Trigonal CaHgBr2 from first principles

The starting structure is a calculated one from the Alexandria database (agm003172848).

We optimised the atoms and lattice with plane-wave r2SCAN in our DFT code, keeping the symmetry. We then ran G0W0@HSE06 (VASP) on the result. For comparison we relaxed it with PBEsol (our DFT code).

Computing times, on virtual CPUs of a shared AMD EPYC server
Method | k-points | One run
r2SCAN (our DFT code) | 7×7×7 | 27 s on 1 CPU
PBEsol (our DFT code) | 7×7×7 | 20 s on 1 CPU
r2SCAN+rVV10+SOC (our DFT code) | 7×7×7 | 37 s on 1 CPU
HSE06 (VASP) | 4×4×4 | not given
HISS (our DFT code) | 4×4×4 | 34 s on 1 CPU
G0W0@HSE06 (VASP) | 3×3×3 | not given
evGW0@r2SCAN (VASP) | 3×3×3 | not given
RPA@r2SCAN (VASP) | n/a | not given
G0W0+BSE (VASP) | 9×9×9 | not given
One run is the wall time to compute the 4-atom cell from scratch, at fixed geometry with those k-points, plus any analysis of its bands, orbitals and charges, which differs between methods. The time of a method with +BSE in its name includes its semilocal bands and screening, but not the run whose gap it borrows. The RPA's time for a cell covers about twenty starts of its program, on the primitive cell and several k-meshes, which count as one run.

The G0W0@HSE06 k-mesh misses a band edge, which was reached by a step of 0.15 eV along the r2SCAN bands. Spin-orbit coupling is left out of the properties listed below, though the crystal holds Hg. The formation energy's elemental references include the Br2 molecule.

Method | Band gap (eV) | Formation energy (eV/atom) | Volume per atom (Å³) | Bulk modulus (GPa)
r2SCAN | 3.66 | −1.759 | 36.71 | n/a
G0W0@HSE06 | 5.52 | n/a | n/a | n/a
PBEsol | 3.16 | −1.548 | 34.96 | 8

In r2SCAN the gap is indirect; the valence edge is mainly Hg s. The self-consistent evGW0@r2SCAN in the program VASP gives a band gap of 5.73 eV. The machine-learned potential PET-OMat-S disagrees on the volume per atom, giving 41.60 Å³. Local-orbital LDA in the program CP2K disagrees on the volume per atom, giving 31.61 Å³. N12 in the program VASP has no result, as its relaxation didn't settle in 14 steps. Excitons were added by the Bethe-Salpeter equation (G0W0+BSE, in VASP), on r2SCAN bands moved rigidly to the gap of G0W0@HSE06. In tests, such excitons' binding energies lay 10 to 90% above those of published calculations. The ions are held still. In a polar crystal their screening weakens the real binding, at times severalfold if it is well under 1 eV. The equation's k-mesh and limited bands can put its refractive index 5% off, or 10% near the absorption edge. Too narrow a borrowed gap puts the excitons too low by as much, and an index too high. In G0W0+BSE, the lowest direct exciton's binding energy is 0.92 eV, the lowest bright exciton's energy is 4.79 eV and the mean refractive index at 589 nm is 1.88. The binding energy counts from the smallest direct gap, and that exciton is bright.

At 0 K, r2SCAN finds a vibration that is very soft or unstable, though local-orbital LDA in the program CP2K finds no imaginary vibration at the zone centre. The RPA's numerical error is about 5 meV per atom in a crystal with a clear gap and 15 in one without, or at times three times that, so it doesn't resolve smaller differences. In RPA@r2SCAN (VASP), at the r2SCAN geometry, this crystal's formation energy from the elements is −1.761 eV/atom.

The crystal is trigonal (R-3m). Its primitive cell in extended XYZ format, in Å:
4
Lattice="3.6453 -2.1047 -0.0246 3.6453 2.1047 -0.0246 -2.3656 0 9.5856" pbc="T T T"
Ca 0 0 0
Br 0.054 0 7.991
Br 4.871 0 1.545
Hg 2.462 0 4.768